Crystal record: Be6Mn8Si6O24SeS (P23)

This crystal was built from Be3Mn4Si3O12S (P-43n) by replacing 50% of the S by Se in an ordered pattern.

HSE06: hybrid DFT (our DFT code), gave the structure
r2SCAN: meta-GGA DFT (our DFT code), relaxed for itself
optB88-vdW+U: plane-wave DFT (VASP; U = 4.5 eV on Mn d), at the HSE06 geometry

Computing times, on virtual CPUs of a shared AMD EPYC server
Method | k-points | One run
HSE06 (our DFT code) | 2×2×2 | 2.4 min on 4 CPUs
r2SCAN (our DFT code) | 3×3×3 | 3 min on 6 CPUs
optB88-vdW+U (VASP) | 3×3×3 | not given
LAK (VASP) | 3×3×3 | not given
TASK (VASP) | 3×3×3 | not given
HISS (our DFT code) | 2×2×2 | 2 min on 4 CPUs
PBEsol+DMFT (w2dynamics) | 4×4×4 | not given
One run is the wall time to compute the 46-atom cell from scratch, at fixed geometry with those k-points, plus any analysis of its bands, orbitals and charges, which differs between methods. Semilocal runs correct the energies, forces and stresses of HSE06 (our DFT code) and HISS (our DFT code) for a coarse k-mesh, and a single run's time leaves them out. DMFT's k-points and times are for primitive cells, which can have fewer atoms, and one run covers its bands and all the iterations of its loop.

The formation energy's elemental references include antiferromagnetic fcc Mn and the S8 molecule. The HSE06 k-mesh is coarse, which can put its gap about 0.05 eV off. Bulk Be6Mn8Si6O24SeS was computed with parallel spins. At its relaxed geometry under PBEsol, the lower of two antiparallel starts ends about 55 meV per magnetic atom lower, so the moment, gap and stability given are not the ground state's.

data_Be6Mn8Si6O24SeS
_symmetry_space_group_name_H-M 'P23'
_symmetry_Int_Tables_number 195
_cell_length_a 8.32
_cell_length_b 8.32
_cell_length_c 8.32
_cell_angle_alpha 90
_cell_angle_beta 90
_cell_angle_gamma 90
loop_
_atom_site_label
_atom_site_fract_x
_atom_site_fract_y
_atom_site_fract_z
Be1 0 0.5 0.2502
O1 0.0819 0.3585 0.6412
O2 0.142 0.1425 0.4195
Si1 0 0.2505 0.5
Se1 0 0 0
S1 0.5 0.5 0.5
Mn1 0.3276 0.3276 0.6724
Mn2 0.1768 0.1768 0.1768

Property | Method and value
Band gap (eV) | HSE06 gives 3.98, r2SCAN gives 2.66, optB88-vdW+U gives 3.03
Formation energy (eV/atom) | HSE06 gives −2.556, r2SCAN gives −2.602
Spin moment per atom (μB) | HSE06 gives 0.87, r2SCAN gives 0.87, optB88-vdW+U gives 0.87
Volume per atom (Å³) | HSE06 gives 12.52, r2SCAN gives 12.44

Dynamical mean-field theory (PBEsol+DMFT in w2dynamics; U = 6.8 eV and J = 0.76 eV on Mn d; a static U of 8 eV on O p and 3 eV on S p and 3 eV on Se p) describes the paramagnet at 600 K. Such results depend on U and J, and a gap is typically 0.6 eV off. The paramagnet is an insulator, whose states are 28% Mn d just below the gap and 2% just above. It has a gap of about 4.5 eV and unscreened d moments of up to 4.9 μB.

At 0 K, PBEsol in our DFT code finds no imaginary vibration at the zone centre.